Relaxed structures: La2Ir3PdAl4

In La2Ir3PdAl4, one Pd atom in 4 was replaced by Cd, Pt or Au. All runs used one cell of 40 atoms, in which the atoms and the lattice relaxed.

La2Ir3PdAl4 (P-4m2), relaxed in r2SCAN:
{"group": "P-4m2", "cell": {"a": 4.269, "c": 10.433}, "sites": [["Al", "1c", 0.5, 0.5, 0.5], ["Al", "1d", 0, 0, 0.5], ["Al", "2g", 0, 0.5, 0.8781], ["Ir", "1a", 0, 0, 0], ["Ir", "2g", 0, 0.5, 0.6336], ["La", "2g", 0, 0.5, 0.2491], ["Pd", "1b", 0.5, 0.5, 0]]}

La2Ir3PdAl4 (P-4m2), relaxed in PBEsol:
{"group": "P-4m2", "cell": {"a": 4.226, "c": 10.429}, "sites": [["Al", "1c", 0.5, 0.5, 0.5], ["Al", "1d", 0, 0, 0.5], ["Al", "2g", 0, 0.5, 0.8767], ["Ir", "1a", 0, 0, 0], ["Ir", "2g", 0, 0.5, 0.6347], ["La", "2g", 0, 0.5, 0.2491], ["Pd", "1b", 0.5, 0.5, 0]]}

La2Ir3PdAl4 (P-4m2), relaxed in HSE06:
{"group": "P-4m2", "cell": {"a": 4.258, "c": 10.415}, "sites": [["Al", "1c", 0.5, 0.5, 0.5], ["Al", "1d", 0, 0, 0.5], ["Al", "2g", 0, 0.5, 0.878], ["Ir", "1a", 0, 0, 0], ["Ir", "2g", 0, 0.5, 0.6336], ["La", "2g", 0, 0.5, 0.2496], ["Pd", "1b", 0.5, 0.5, 0]]}

Cd substituting for Pd in La2Ir3PdAl4 (P-4m2), 1 in 4, relaxed in r2SCAN:
{"group": "I-4m2", "cell": {"a": 8.545, "c": 21.026}, "sites": [["Al", "2c", 0, 0.5, 0.25], ["Al", "2d", 0, 0.5, 0.75], ["Al", "4e", 0, 0, 0.2504], ["Al", "8h", 0.249, 0.251, 0.75], ["Al", "8i", 0, 0.2503, 0.56], ["Al", "8i", 0, 0.2605, 0.0649], ["Cd", "2a", 0, 0, 0], ["Ir", "8g", 0.2483, 0.2483, 0], ["Ir", "8i", 0, 0.2502, 0.185], ["Ir", "8i", 0, 0.251, 0.6825], ["La", "8i", 0, 0.2452, 0.3743], ["La", "8i", 0, 0.2514, 0.8741], ["Pd", "2b", 0, 0, 0.5], ["Pd", "4f", 0, 0.5, 0.5002]]}

Cd substituting for Pd in La2Ir3PdAl4 (P-4m2), 1 in 4, relaxed in PBEsol:
{"group": "I-4m2", "cell": {"a": 8.446, "c": 21.077}, "sites": [["Al", "2c", 0, 0.5, 0.25], ["Al", "2d", 0, 0.5, 0.75], ["Al", "4e", 0, 0, 0.2508], ["Al", "8h", 0.2489, 0.2511, 0.75], ["Al", "8i", 0, 0.2505, 0.5609], ["Al", "8i", 0, 0.2613, 0.0656], ["Cd", "2a", 0, 0, 0], ["Ir", "8g", 0.2482, 0.2482, 0], ["Ir", "8i", 0, 0.2497, 0.1844], ["Ir", "8i", 0, 0.2514, 0.6817], ["La", "8i", 0, 0.2453, 0.3739], ["La", "8i", 0, 0.251, 0.8738], ["Pd", "2b", 0, 0, 0.5], ["Pd", "4f", 0, 0.5, 0.5004]]}

Cd substituting for Pd in La2Ir3PdAl4 (P-4m2), 1 in 4, relaxed in HSE06:
{"group": "I-4m2", "cell": {"a": 8.524, "c": 20.999}, "sites": [["Al", "2c", 0, 0.5, 0.25], ["Al", "2d", 0, 0.5, 0.75], ["Al", "4e", 0, 0, 0.2506], ["Al", "8h", 0.2489, 0.2511, 0.75], ["Al", "8i", 0, 0.2505, 0.5599], ["Al", "8i", 0, 0.261, 0.0652], ["Cd", "2a", 0, 0, 0], ["Ir", "8g", 0.2483, 0.2483, 0], ["Ir", "8i", 0, 0.2502, 0.1853], ["Ir", "8i", 0, 0.2513, 0.6825], ["La", "8i", 0, 0.245, 0.3742], ["La", "8i", 0, 0.251, 0.8738], ["Pd", "2b", 0, 0, 0.5], ["Pd", "4f", 0, 0.5, 0.5003]]}

Pt substituting for Pd in La2Ir3PdAl4 (P-4m2), 1 in 4, relaxed in r2SCAN:
{"group": "I-4m2", "cell": {"a": 8.519, "c": 20.938}, "sites": [["Al", "2c", 0, 0.5, 0.25], ["Al", "2d", 0, 0.5, 0.75], ["Al", "4e", 0, 0, 0.2501], ["Al", "8h", 0.2497, 0.2503, 0.75], ["Al", "8i", 0, 0.2493, 0.0614], ["Al", "8i", 0, 0.2506, 0.5609], ["Ir", "8g", 0.25, 0.25, 0.5], ["Ir", "8i", 0, 0.2501, 0.683], ["Ir", "8i", 0, 0.2504, 0.1834], ["La", "8i", 0, 0.249, 0.8752], ["La", "8i", 0, 0.25, 0.3756], ["Pd", "2b", 0, 0, 0.5], ["Pd", "4f", 0, 0.5, 0.0004], ["Pt", "2a", 0, 0, 0]]}

Pt substituting for Pd in La2Ir3PdAl4 (P-4m2), 1 in 4, relaxed in PBEsol:
{"group": "I-4m2", "cell": {"a": 8.437, "c": 20.922}, "sites": [["Al", "2c", 0, 0.5, 0.25], ["Al", "2d", 0, 0.5, 0.75], ["Al", "4e", 0, 0, 0.2502], ["Al", "8h", 0.2496, 0.2504, 0.75], ["Al", "8i", 0, 0.2499, 0.0622], ["Al", "8i", 0, 0.2505, 0.5615], ["Ir", "8g", 0.2499, 0.2499, 0], ["Ir", "8i", 0, 0.2502, 0.1829], ["Ir", "8i", 0, 0.2504, 0.6823], ["La", "8i", 0, 0.249, 0.8754], ["La", "8i", 0, 0.2498, 0.3754], ["Pd", "2b", 0, 0, 0.5], ["Pd", "4f", 0, 0.5, 0.0004], ["Pt", "2a", 0, 0, 0]]}

Pt substituting for Pd in La2Ir3PdAl4 (P-4m2), 1 in 4, relaxed in HSE06:
{"group": "I-4m2", "cell": {"a": 8.496, "c": 20.904}, "sites": [["Al", "2c", 0, 0.5, 0.25], ["Al", "2d", 0, 0.5, 0.75], ["Al", "4e", 0, 0, 0.2502], ["Al", "8h", 0.2495, 0.2505, 0.75], ["Al", "8i", 0, 0.2493, 0.0616], ["Al", "8i", 0, 0.2507, 0.5608], ["Ir", "8g", 0.2498, 0.2498, 0], ["Ir", "8i", 0, 0.2502, 0.6829], ["Ir", "8i", 0, 0.2505, 0.1835], ["La", "8i", 0, 0.2488, 0.8751], ["La", "8i", 0, 0.2499, 0.3754], ["Pd", "2b", 0, 0, 0.5], ["Pd", "4f", 0, 0.5, 0.0005], ["Pt", "2a", 0, 0, 0]]}

Au substituting for Pd in La2Ir3PdAl4 (P-4m2), 1 in 4, relaxed in r2SCAN:
{"group": "I-4m2", "cell": {"a": 8.507, "c": 21.083}, "sites": [["Al", "2c", 0, 0.5, 0.25], ["Al", "2d", 0, 0.5, 0.75], ["Al", "4e", 0, 0, 0.2502], ["Al", "8h", 0.2494, 0.2506, 0.75], ["Al", "8i", 0, 0.251, 0.5608], ["Al", "8i", 0, 0.2544, 0.0631], ["Au", "2a", 0, 0, 0], ["Ir", "8g", 0.2495, 0.2495, 0], ["Ir", "8i", 0, 0.2501, 0.1838], ["Ir", "8i", 0, 0.2504, 0.6826], ["La", "8i", 0, 0.248, 0.3746], ["La", "8i", 0, 0.2502, 0.8741], ["Pd", "2b", 0, 0, 0.5], ["Pd", "4f", 0, 0.5, 0.0001]]}

Au substituting for Pd in La2Ir3PdAl4 (P-4m2), 1 in 4, relaxed in PBEsol:
{"group": "I-4m2", "cell": {"a": 8.423, "c": 21.063}, "sites": [["Al", "2c", 0, 0.5, 0.25], ["Al", "2d", 0, 0.5, 0.75], ["Al", "4e", 0, 0, 0.2504], ["Al", "8h", 0.2494, 0.2506, 0.75], ["Al", "8i", 0, 0.2508, 0.5615], ["Al", "8i", 0, 0.2549, 0.0638], ["Au", "2a", 0, 0, 0], ["Ir", "8g", 0.2494, 0.2494, 0], ["Ir", "8i", 0, 0.2499, 0.1833], ["Ir", "8i", 0, 0.2506, 0.682], ["La", "8i", 0, 0.248, 0.3745], ["La", "8i", 0, 0.2503, 0.8742], ["Pd", "2b", 0, 0, 0.5], ["Pd", "4f", 0, 0.5, 0]]}

Au substituting for Pd in La2Ir3PdAl4 (P-4m2), 1 in 4, relaxed in HSE06:
{"group": "I-4m2", "cell": {"a": 8.476, "c": 21.084}, "sites": [["Al", "2c", 0, 0.5, 0.25], ["Al", "2d", 0, 0.5, 0.75], ["Al", "4e", 0, 0, 0.2503], ["Al", "8h", 0.2493, 0.2507, 0.75], ["Al", "8i", 0, 0.2512, 0.5607], ["Al", "8i", 0, 0.2548, 0.0635], ["Au", "2a", 0, 0, 0], ["Ir", "8g", 0.2492, 0.2492, 0], ["Ir", "8i", 0, 0.2504, 0.184], ["Ir", "8i", 0, 0.2506, 0.6825], ["La", "8i", 0, 0.2477, 0.3744], ["La", "8i", 0, 0.2499, 0.8738], ["Pd", "2b", 0, 0, 0.5], ["Pd", "4f", 0, 0.5, 0.0002]]}
